Relaxed structures: ZrTi2SnTe8

In ZrTi2SnTe8, one Sn atom in 4 was replaced by Al or In. All runs used one cell of 48 atoms, in which the atoms and the lattice relaxed.

ZrTi2SnTe8 (P2/m), relaxed in r2SCAN+rVV10:
{"group": "P2/m", "cell": {"a": 6.603, "b": 7.934, "c": 6.866, "beta": 90.39}, "sites": [["Sn", "1c", 0, 0, 0.5], ["Te", "2m", 0.2478, 0, 0.8557], ["Te", "2n", 0.2594, 0.5, 0.8409], ["Te", "4o", 0.2631, 0.2577, 0.3178], ["Ti", "2i", 0, 0.2575, 0], ["Zr", "1f", 0, 0.5, 0.5]]}

Al substituting for Sn in ZrTi2SnTe8 (P2/m), 1 in 4, relaxed in PBE+D3(BJ):
{"group": "C2/m", "cell": {"a": 18.511, "b": 15.523, "c": 12.763, "beta": 133.32}, "sites": [["Al", "2a", 0, 0, 0], ["Sn", "2b", 0, 0.5, 0], ["Sn", "2c", 0, 0, 0.5], ["Sn", "2d", 0, 0.5, 0.5], ["Te", "4i", 0.1666, 0, 0.0399], ["Te", "4i", 0.1806, 0.5, 0.5497], ["Te", "4i", 0.1809, 0, 0.5492], ["Te", "4i", 0.1822, 0.5, 0.0524], ["Te", "8j", 0.0855, 0.1212, 0.2202], ["Te", "8j", 0.0919, 0.3678, 0.2323], ["Te", "8j", 0.0922, 0.1316, 0.7301], ["Te", "8j", 0.0963, 0.3713, 0.7355], ["Te", "8j", 0.1688, 0.2498, 0.0319], ["Te", "8j", 0.1701, 0.2529, 0.5334], ["Ti", "8j", 0.2468, 0.1279, 0.247], ["Ti", "8j", 0.2492, 0.3699, 0.2508], ["Zr", "4g", 0, 0.2489, 0], ["Zr", "4h", 0, 0.2522, 0.5]]}

Al substituting for Sn in ZrTi2SnTe8 (P2/m), 1 in 4, relaxed in r2SCAN+rVV10:
{"group": "C2/m", "cell": {"a": 18.962, "b": 15.777, "c": 13.221, "beta": 133.9}, "sites": [["Al", "2a", 0, 0, 0], ["Sn", "2b", 0, 0.5, 0], ["Sn", "2c", 0, 0, 0.5], ["Sn", "2d", 0, 0.5, 0.5], ["Te", "4i", 0.166, 0, 0.0452], ["Te", "4i", 0.1779, 0, 0.5524], ["Te", "4i", 0.178, 0.5, 0.0556], ["Te", "4i", 0.178, 0.5, 0.5539], ["Te", "8j", 0.0854, 0.121, 0.2135], ["Te", "8j", 0.0903, 0.37, 0.2231], ["Te", "8j", 0.0917, 0.1295, 0.7224], ["Te", "8j", 0.0937, 0.3725, 0.7252], ["Te", "8j", 0.17, 0.2495, 0.0402], ["Te", "8j", 0.171, 0.2522, 0.5409], ["Ti", "8j", 0.2461, 0.127, 0.2463], ["Ti", "8j", 0.2498, 0.3703, 0.252], ["Zr", "4g", 0, 0.2486, 0], ["Zr", "4h", 0, 0.2517, 0.5]]}

In substituting for Sn in ZrTi2SnTe8 (P2/m), 1 in 4, relaxed in PBE+D3(BJ):
{"group": "C2/m", "cell": {"a": 18.549, "b": 15.595, "c": 12.759, "beta": 133.22}, "sites": [["In", "2a", 0, 0, 0], ["Sn", "2b", 0, 0.5, 0], ["Sn", "2c", 0, 0, 0.5], ["Sn", "2d", 0, 0.5, 0.5], ["Te", "4i", 0.1789, 0, 0.0459], ["Te", "4i", 0.1802, 0.5, 0.5494], ["Te", "4i", 0.1805, 0.5, 0.0498], ["Te", "4i", 0.1819, 0, 0.5519], ["Te", "8j", 0.0918, 0.3684, 0.2301], ["Te", "8j", 0.0921, 0.1286, 0.2328], ["Te", "8j", 0.0929, 0.1311, 0.7315], ["Te", "8j", 0.0932, 0.37, 0.7321], ["Te", "8j", 0.1688, 0.2489, 0.0321], ["Te", "8j", 0.1698, 0.2512, 0.5341], ["Ti", "8j", 0.2482, 0.1277, 0.2476], ["Ti", "8j", 0.2496, 0.3701, 0.2494], ["Zr", "4g", 0, 0.2475, 0], ["Zr", "4h", 0, 0.2505, 0.5]]}

In substituting for Sn in ZrTi2SnTe8 (P2/m), 1 in 4, relaxed in r2SCAN+rVV10:
{"group": "C2/m", "cell": {"a": 18.996, "b": 15.829, "c": 13.226, "beta": 133.76}, "sites": [["In", "2a", 0, 0, 0], ["Sn", "2b", 0, 0.5, 0], ["Sn", "2c", 0, 0, 0.5], ["Sn", "2d", 0, 0.5, 0.5], ["Te", "4i", 0.1768, 0, 0.051], ["Te", "4i", 0.1772, 0.5, 0.0532], ["Te", "4i", 0.1773, 0.5, 0.5535], ["Te", "4i", 0.1787, 0, 0.5552], ["Te", "8j", 0.0902, 0.3706, 0.2207], ["Te", "8j", 0.091, 0.3717, 0.7222], ["Te", "8j", 0.0916, 0.1278, 0.225], ["Te", "8j", 0.0916, 0.1291, 0.7231], ["Te", "8j", 0.17, 0.2488, 0.0401], ["Te", "8j", 0.171, 0.2505, 0.5422], ["Ti", "8j", 0.2479, 0.1272, 0.2473], ["Ti", "8j", 0.25, 0.1292, 0.7501], ["Zr", "4g", 0, 0.2471, 0], ["Zr", "4h", 0, 0.2502, 0.5]]}
